Relaxed structures: Zn3InGaO6

Biaxial strain was applied to Zn3InGaO6 in the (0001) plane. Positive strain is tensile. Indices refer to the conventional cell of the ordered crystal (R3m). The atoms and the rest of the lattice relaxed, so that the only stress is the imposed one.

Zn3InGaO6 (R3m), +1.2% biaxial strain in the (0001) plane, relaxed in PBEsol (VASP):
{"group": "R3m", "cell": {"a": 3.333, "c": 41.014}, "sites": [["Ga", "3a", 0, 0, 0.1369], ["In", "3a", 0, 0, 0.0012], ["O", "3a", 0, 0, 0.0892], ["O", "3a", 0, 0, 0.1848], ["O", "3a", 0, 0, 0.3087], ["O", "3a", 0, 0, 0.694], ["O", "3a", 0, 0, 0.8039], ["O", "3a", 0, 0, 0.9135], ["Zn", "3a", 0, 0, 0.2608], ["Zn", "3a", 0, 0, 0.7416], ["Zn", "3a", 0, 0, 0.8654]]}

Zn3InGaO6 (R3m), +2.4% biaxial strain in the (0001) plane, relaxed in PBEsol (VASP):
{"group": "R3m", "cell": {"a": 3.373, "c": 40.566}, "sites": [["Ga", "3a", 0, 0, 0.8631], ["In", "3a", 0, 0, 0.9988], ["O", "3a", 0, 0, 0.0864], ["O", "3a", 0, 0, 0.1961], ["O", "3a", 0, 0, 0.3061], ["O", "3a", 0, 0, 0.6911], ["O", "3a", 0, 0, 0.8149], ["O", "3a", 0, 0, 0.9109], ["Zn", "3a", 0, 0, 0.135], ["Zn", "3a", 0, 0, 0.2581], ["Zn", "3a", 0, 0, 0.7395]]}

Zn3InGaO6 (R3m), +3.6% biaxial strain in the (0001) plane, relaxed in PBEsol (VASP):
{"group": "R3m", "cell": {"a": 3.412, "c": 40.115}, "sites": [["Ga", "3a", 0, 0, 0.137], ["In", "3a", 0, 0, 0.0011], ["O", "3a", 0, 0, 0.0889], ["O", "3a", 0, 0, 0.1853], ["O", "3a", 0, 0, 0.3091], ["O", "3a", 0, 0, 0.6937], ["O", "3a", 0, 0, 0.804], ["O", "3a", 0, 0, 0.9138], ["Zn", "3a", 0, 0, 0.2602], ["Zn", "3a", 0, 0, 0.7422], ["Zn", "3a", 0, 0, 0.8646]]}

Zn3InGaO6 (R3m), +3.6% biaxial strain in the (0001) plane, other dimensions held, relaxed in PBEsol (VASP):
{"group": "R3m", "cell": {"a": 3.412, "c": 41.465}, "sites": [["Ga", "3a", 0, 0, 0.1368], ["In", "3a", 0, 0, 0.0014], ["O", "3a", 0, 0, 0.0894], ["O", "3a", 0, 0, 0.1845], ["O", "3a", 0, 0, 0.3091], ["O", "3a", 0, 0, 0.694], ["O", "3a", 0, 0, 0.8037], ["O", "3a", 0, 0, 0.9133], ["Zn", "3a", 0, 0, 0.2609], ["Zn", "3a", 0, 0, 0.7419], ["Zn", "3a", 0, 0, 0.8649]]}
